Crystal record: HfTiSe2Te2 (C2/m)

This crystal was modelled from HfSnSe2Te2 (C2/m; itself made from HfSe2 by substitution) by replacing Sn by Ti.

We optimised the atoms and lattice with plane-wave rev-vdW-DF2 in VASP, keeping the symmetry. We then ran the hybrid HSE06 (VASP) and r2SCAN+rVV10 (VASP) on the result.

Computing times, on virtual CPUs of a shared AMD EPYC server
Method | k-points | One run
rev-vdW-DF2 (VASP) | 10×6×10 | not given
r2SCAN+rVV10 (VASP) | 10×6×10 | not given
HSE06 (VASP) | 8×6×8 | not given
PBEsol+DMFT (w2dynamics) | 10×6×10 | 9.5 min on 8 CPUs
One run is the wall time to compute the 6-atom cell from scratch, at fixed geometry with those k-points, plus any analysis of its bands, orbitals and charges, which differs between methods. HSE06 (VASP) takes its exact exchange from every second k-point along each axis. DMFT's k-points and times are for primitive cells, which can have fewer atoms, and one run covers its bands and all the iterations of its loop.

HSE06 tends to make a metal's bands too wide and its moments too large, so a GGA is often nearer to measurement. The density of states is a broadened average over interpolated bands, and can be 20% or more from the value at the Fermi level itself. A review of the runs doubts the density of states from HSE06 (VASP), as the average over energy may be far from the value at the Fermi level itself, and can even change the other way.

The crystal is monoclinic (C2/m). Its primitive cell in extended XYZ format, in Å:
6
Lattice="0 3.7094 0 -2.8867 0 5.8089 4.2666 -1.8547 5.8798" pbc="T T T"
Se 1.964 1.855 7.077
Se -0.584 0 4.611
Ti 0 0 0
Te 0.22 0 9.977
Te 1.16 1.855 1.712
Hf -1.443 1.855 2.904

Property | Method and value
Formation energy (eV/atom) | rev-vdW-DF2 gives −1.002
Volume per atom (Å³) | rev-vdW-DF2 gives 25.82
Density of states at E_F (states/eV per atom) | rev-vdW-DF2 gives 0.31, HSE06 gives 0.12, r2SCAN+rVV10 gives 0.23

It has no band gap in rev-vdW-DF2. It has none in HSE06 either. Dynamical mean-field theory (PBEsol+DMFT in w2dynamics; U = 3.7 eV and J = 0.57 eV on Ti d; a static U of 3 eV on Se p and 2 eV on Te p) describes the paramagnet at 600 K. Such results depend on U and J, and some true Mott insulators stay metals. The paramagnet is a Fermi liquid. It has a mass enhancement of 1.1 and no large unscreened d moment.